Relaxed structures: Y2Ni3TlGe4

In Y2Ni3TlGe4, a fraction x of the Tl atoms was replaced by In. Every composition used one cell of 20 atoms with 2 of these sites, and the atoms and the lattice relaxed.

Y2Ni3TlGe4 (P-4m2), relaxed in HSE12 (doubtful: the k-mesh, or the interpolation on it, may be too coarse):
{"group": "P-4m2", "cell": {"a": 4.101, "c": 10.219}, "sites": [["Ge", "1c", 0.5, 0.5, 0.5], ["Ge", "1d", 0, 0, 0.5], ["Ge", "2g", 0, 0.5, 0.1646], ["Ni", "1a", 0, 0, 0], ["Ni", "2g", 0, 0.5, 0.388], ["Tl", "1b", 0.5, 0.5, 0], ["Y", "2g", 0, 0.5, 0.73]]}

Y4Ni6TlInGe8 (I-42m), relaxed in PBEsol (doubtful: the k-mesh, or the interpolation on it, may be too coarse):
{"group": "I-42m", "cell": {"a": 5.748, "c": 20.48}, "sites": [["Ge", "4d", 0, 0.5, 0.25], ["Ge", "4e", 0, 0, 0.2498], ["Ge", "8i", 0.247, 0.247, 0.0815], ["In", "2a", 0, 0, 0], ["Ni", "4c", 0, 0.5, 0], ["Ni", "8i", 0.2496, 0.2496, 0.6923], ["Tl", "2b", 0, 0, 0.5], ["Y", "8i", 0.2492, 0.2492, 0.3656]]}

Y4Ni6TlInGe8 (I-42m), relaxed in r2SCAN+rVV10 (doubtful: the k-mesh, or the interpolation on it, may be too coarse):
{"group": "I-42m", "cell": {"a": 5.765, "c": 20.545}, "sites": [["Ge", "4d", 0, 0.5, 0.25], ["Ge", "4e", 0, 0, 0.2498], ["Ge", "8i", 0.2469, 0.2469, 0.0814], ["In", "2a", 0, 0, 0], ["Ni", "4c", 0, 0.5, 0], ["Ni", "8i", 0.2496, 0.2496, 0.6923], ["Tl", "2b", 0, 0, 0.5], ["Y", "8i", 0.2492, 0.2492, 0.3653]]}

Y4Ni6TlInGe8 (I-42m), relaxed in HSE06 (doubtful: the k-mesh, or the interpolation on it, may be too coarse):
{"group": "I-42m", "cell": {"a": 5.785, "c": 20.533}, "sites": [["Ge", "4d", 0, 0.5, 0.25], ["Ge", "4e", 0, 0, 0.2497], ["Ge", "8i", 0.2472, 0.2472, 0.0816], ["In", "2a", 0, 0, 0], ["Ni", "4c", 0, 0.5, 0], ["Ni", "8i", 0.2494, 0.2494, 0.6931], ["Tl", "2b", 0, 0, 0.5], ["Y", "8i", 0.2493, 0.2493, 0.3653]]}

Y4Ni6TlInGe8 (I-42m), relaxed in HSE12 (doubtful: the k-mesh, or the interpolation on it, may be too coarse):
{"group": "I-42m", "cell": {"a": 5.777, "c": 20.463}, "sites": [["Ge", "4d", 0, 0.5, 0.25], ["Ge", "4e", 0, 0, 0.2497], ["Ge", "8i", 0.2473, 0.2473, 0.0815], ["In", "2a", 0, 0, 0], ["Ni", "4c", 0, 0.5, 0], ["Ni", "8i", 0.2494, 0.2494, 0.6934], ["Tl", "2b", 0, 0, 0.5], ["Y", "8i", 0.2493, 0.2493, 0.3654]]}

Y2Ni3InGe4 (P-4m2), relaxed in HSE12 (doubtful: the k-mesh, or the interpolation on it, may be too coarse):
{"group": "P-4m2", "cell": {"a": 4.068, "c": 10.25}, "sites": [["Ge", "1c", 0.5, 0.5, 0.5], ["Ge", "1d", 0, 0, 0.5], ["Ge", "2g", 0, 0.5, 0.1615], ["In", "1b", 0.5, 0.5, 0], ["Ni", "1a", 0, 0, 0], ["Ni", "2g", 0, 0.5, 0.3857], ["Y", "2g", 0, 0.5, 0.7317]]}
